Relaxed structures: YWF6

Biaxial strain was applied to YWF6 in the (001) plane. Positive strain is tensile. The atoms and the rest of the lattice relaxed, so that the only stress is the imposed one.

YWF6 (Fm-3m), -0.5% biaxial strain in the (001) plane, relaxed in r2SCAN (VASP):
{"group": "I4/mmm", "cell": {"a": 5.933, "c": 8.44}, "sites": [["F", "4e", 0, 0, 0.2576], ["F", "8h", 0.2424, 0.2424, 0.5], ["W", "2b", 0, 0, 0.5], ["Y", "2a", 0, 0, 0]]}

YWF6 (Fm-3m), -0.5% biaxial strain in the (001) plane, relaxed in PBEsol (GPAW):
{"group": "I4/mmm", "cell": {"a": 5.887, "c": 8.373}, "sites": [["F", "4e", 0, 0, 0.2583], ["F", "8h", 0.242, 0.242, 0.5], ["W", "2b", 0, 0, 0.5], ["Y", "2a", 0, 0, 0]]}

YWF6 (Fm-3m), +0.5% biaxial strain in the (001) plane, relaxed in r2SCAN (VASP):
{"group": "I4/mmm", "cell": {"a": 5.993, "c": 8.425}, "sites": [["F", "4e", 0, 0, 0.2578], ["F", "8h", 0.2422, 0.2422, 0.5], ["W", "2b", 0, 0, 0.5], ["Y", "2a", 0, 0, 0]]}

YWF6 (Fm-3m), +0.5% biaxial strain in the (001) plane, relaxed in PBEsol (GPAW):
{"group": "I4/mmm", "cell": {"a": 5.946, "c": 8.362}, "sites": [["F", "4e", 0, 0, 0.2582], ["F", "8h", 0.2415, 0.2415, 0.5], ["W", "2b", 0, 0, 0.5], ["Y", "2a", 0, 0, 0]]}

YWF6 (Fm-3m), +1% biaxial strain in the (001) plane, relaxed in r2SCAN (VASP):
{"group": "I4/mmm", "cell": {"a": 6.023, "c": 8.418}, "sites": [["F", "4e", 0, 0, 0.2579], ["F", "8h", 0.2421, 0.2421, 0.5], ["W", "2b", 0, 0, 0.5], ["Y", "2a", 0, 0, 0]]}

YWF6 (Fm-3m), +1% biaxial strain in the (001) plane, relaxed in PBEsol (GPAW):
{"group": "I4/mmm", "cell": {"a": 5.976, "c": 8.356}, "sites": [["F", "4e", 0, 0, 0.2581], ["F", "8h", 0.2413, 0.2413, 0.5], ["W", "2b", 0, 0, 0.5], ["Y", "2a", 0, 0, 0]]}

YWF6 (Fm-3m), +1% biaxial strain in the (001) plane, other dimensions held, relaxed in r2SCAN (VASP):
{"group": "I4/mmm", "cell": {"a": 6.023, "c": 8.433}, "sites": [["F", "4e", 0, 0, 0.2579], ["F", "8h", 0.2421, 0.2421, 0.5], ["W", "2b", 0, 0, 0.5], ["Y", "2a", 0, 0, 0]]}

YWF6 (Fm-3m), +1% biaxial strain in the (001) plane, other dimensions held, relaxed in PBEsol (GPAW):
{"group": "I4/mmm", "cell": {"a": 5.976, "c": 8.367}, "sites": [["F", "4e", 0, 0, 0.2582], ["F", "8h", 0.2413, 0.2413, 0.5], ["W", "2b", 0, 0, 0.5], ["Y", "2a", 0, 0, 0]]}
